Relaxed structures: CaSiO3

In CaSiO3, one Si atom in 8 was replaced by Rh or Re. All runs used one cell of 40 atoms, in which the atoms and the lattice relaxed.

CaSiO3 (Pm-3m), relaxed in vdW-DF2 (VASP):
{"group": "Pm-3m", "cell": {"a": 3.652}, "sites": [["Ca", "1a", 0, 0, 0], ["O", "3c", 0, 0.5, 0.5], ["Si", "1b", 0.5, 0.5, 0.5]]}

Rh substituting for Si in CaSiO3 (Pm-3m), 1 in 8, spin-polarized, relaxed in r2SCAN (our DFT code):
{"group": "Pm-3m", "cell": {"a": 7.229}, "sites": [["Ca", "8g", 0.2527, 0.2527, 0.2527], ["O", "6e", 0, 0, 0.2659], ["O", "6f", 0.2512, 0.5, 0.5], ["O", "12h", 0, 0.2524, 0.5], ["Rh", "1a", 0, 0, 0], ["Si", "1b", 0.5, 0.5, 0.5], ["Si", "3c", 0, 0.5, 0.5], ["Si", "3d", 0, 0, 0.5]]}

Rh substituting for Si in CaSiO3 (Pm-3m), 1 in 8, spin-polarized, relaxed in PBEsol (our DFT code):
{"group": "Pm-3m", "cell": {"a": 7.224}, "sites": [["Ca", "8g", 0.2525, 0.2525, 0.2525], ["O", "6e", 0, 0, 0.265], ["O", "6f", 0.2511, 0.5, 0.5], ["O", "12h", 0, 0.2521, 0.5], ["Rh", "1a", 0, 0, 0], ["Si", "1b", 0.5, 0.5, 0.5], ["Si", "3c", 0, 0.5, 0.5], ["Si", "3d", 0, 0, 0.5]]}

Rh substituting for Si in CaSiO3 (Pm-3m), 1 in 8, spin-polarized, relaxed in BLYP (VASP):
{"group": "Pm-3m", "cell": {"a": 7.361}, "sites": [["Ca", "8g", 0.2531, 0.2531, 0.2531], ["O", "6e", 0, 0, 0.2669], ["O", "6f", 0.2515, 0.5, 0.5], ["O", "12h", 0, 0.2528, 0.5], ["Rh", "1a", 0, 0, 0], ["Si", "1b", 0.5, 0.5, 0.5], ["Si", "3c", 0, 0.5, 0.5], ["Si", "3d", 0, 0, 0.5]]}

Rh substituting for Si in CaSiO3 (Pm-3m), 1 in 8, spin-polarized, relaxed in vdW-DF2 (VASP):
{"group": "Pm-3m", "cell": {"a": 7.4}, "sites": [["Ca", "8g", 0.2532, 0.2532, 0.2532], ["O", "6e", 0, 0, 0.2678], ["O", "6f", 0.2516, 0.5, 0.5], ["O", "12h", 0, 0.253, 0.5], ["Rh", "1a", 0, 0, 0], ["Si", "1b", 0.5, 0.5, 0.5], ["Si", "3c", 0, 0.5, 0.5], ["Si", "3d", 0, 0, 0.5]]}

Rh substituting for Si in CaSiO3 (Pm-3m), 1 in 8, spin-polarized, relaxed in r2SCAN+D3(BJ)-ATM (our DFT code):
{"group": "Pm-3m", "cell": {"a": 7.213}, "sites": [["Ca", "8g", 0.2526, 0.2526, 0.2526], ["O", "6e", 0, 0, 0.2658], ["O", "6f", 0.2512, 0.5, 0.5], ["O", "12h", 0, 0.2523, 0.5], ["Rh", "1a", 0, 0, 0], ["Si", "1b", 0.5, 0.5, 0.5], ["Si", "3c", 0, 0.5, 0.5], ["Si", "3d", 0, 0, 0.5]]}

Rh substituting for Si in CaSiO3 (Pm-3m), 1 in 8, spin-polarized, relaxed in LDA (SIESTA):
{"group": "Pm-3m", "cell": {"a": 7.178}, "sites": [["Ca", "8g", 0.2524, 0.2524, 0.2524], ["O", "6e", 0, 0, 0.2648], ["O", "6f", 0.251, 0.5, 0.5], ["O", "12h", 0, 0.252, 0.5], ["Rh", "1a", 0, 0, 0], ["Si", "1b", 0.5, 0.5, 0.5], ["Si", "3c", 0, 0.5, 0.5], ["Si", "3d", 0, 0, 0.5]]}

Re substituting for Si in CaSiO3 (Pm-3m), 1 in 8, spin-polarized, relaxed in r2SCAN (our DFT code):
{"group": "Pm-3m", "cell": {"a": 7.252}, "sites": [["Ca", "8g", 0.2547, 0.2547, 0.2547], ["O", "6e", 0, 0, 0.2685], ["O", "6f", 0.2519, 0.5, 0.5], ["O", "12h", 0, 0.2532, 0.5], ["Re", "1a", 0, 0, 0], ["Si", "1b", 0.5, 0.5, 0.5], ["Si", "3c", 0, 0.5, 0.5], ["Si", "3d", 0, 0, 0.5]]}

Re substituting for Si in CaSiO3 (Pm-3m), 1 in 8, spin-polarized, relaxed in PBEsol (our DFT code):
{"group": "Pm-3m", "cell": {"a": 7.248}, "sites": [["Ca", "8g", 0.2545, 0.2545, 0.2545], ["O", "6e", 0, 0, 0.2679], ["O", "6f", 0.2518, 0.5, 0.5], ["O", "12h", 0, 0.2529, 0.5], ["Re", "1a", 0, 0, 0], ["Si", "1b", 0.5, 0.5, 0.5], ["Si", "3c", 0, 0.5, 0.5], ["Si", "3d", 0, 0, 0.5]]}

Re substituting for Si in CaSiO3 (Pm-3m), 1 in 8, spin-polarized, relaxed in BLYP (VASP):
{"group": "Pm-3m", "cell": {"a": 7.386}, "sites": [["Ca", "8g", 0.2555, 0.2555, 0.2555], ["O", "6e", 0, 0, 0.2696], ["O", "6f", 0.2524, 0.5, 0.5], ["O", "12h", 0, 0.2537, 0.5], ["Re", "1a", 0, 0, 0], ["Si", "1b", 0.5, 0.5, 0.5], ["Si", "3c", 0, 0.5, 0.5], ["Si", "3d", 0, 0, 0.5]]}

Re substituting for Si in CaSiO3 (Pm-3m), 1 in 8, spin-polarized, relaxed in vdW-DF2 (VASP):
{"group": "Pm-3m", "cell": {"a": 7.422}, "sites": [["Ca", "8g", 0.2554, 0.2554, 0.2554], ["O", "6e", 0, 0, 0.27], ["O", "6f", 0.2525, 0.5, 0.5], ["O", "12h", 0, 0.2538, 0.5], ["Re", "1a", 0, 0, 0], ["Si", "1b", 0.5, 0.5, 0.5], ["Si", "3c", 0, 0.5, 0.5], ["Si", "3d", 0, 0, 0.5]]}

Re substituting for Si in CaSiO3 (Pm-3m), 1 in 8, spin-polarized, relaxed in r2SCAN+D3(BJ)-ATM (our DFT code):
{"group": "Pm-3m", "cell": {"a": 7.237}, "sites": [["Ca", "8g", 0.2546, 0.2546, 0.2546], ["O", "6e", 0, 0, 0.2685], ["O", "6f", 0.2519, 0.5, 0.5], ["O", "12h", 0, 0.2531, 0.5], ["Re", "1a", 0, 0, 0], ["Si", "1b", 0.5, 0.5, 0.5], ["Si", "3c", 0, 0.5, 0.5], ["Si", "3d", 0, 0, 0.5]]}

Re substituting for Si in CaSiO3 (Pm-3m), 1 in 8, spin-polarized, relaxed in HSE06 (our DFT code):
{"group": "Pm-3m", "cell": {"a": 7.245}, "sites": [["Ca", "8g", 0.2549, 0.2549, 0.2549], ["O", "6e", 0, 0, 0.2683], ["O", "6f", 0.252, 0.5, 0.5], ["O", "12h", 0, 0.2532, 0.5], ["Re", "1a", 0, 0, 0], ["Si", "1b", 0.5, 0.5, 0.5], ["Si", "3c", 0, 0.5, 0.5], ["Si", "3d", 0, 0, 0.5]]}

Re substituting for Si in CaSiO3 (Pm-3m), 1 in 8, spin-polarized, relaxed in LDA (SIESTA):
{"group": "Pm-3m", "cell": {"a": 7.202}, "sites": [["Ca", "8g", 0.2543, 0.2543, 0.2543], ["O", "6e", 0, 0, 0.2676], ["O", "6f", 0.2517, 0.5, 0.5], ["O", "12h", 0, 0.2528, 0.5], ["Re", "1a", 0, 0, 0], ["Si", "1b", 0.5, 0.5, 0.5], ["Si", "3c", 0, 0.5, 0.5], ["Si", "3d", 0, 0, 0.5]]}
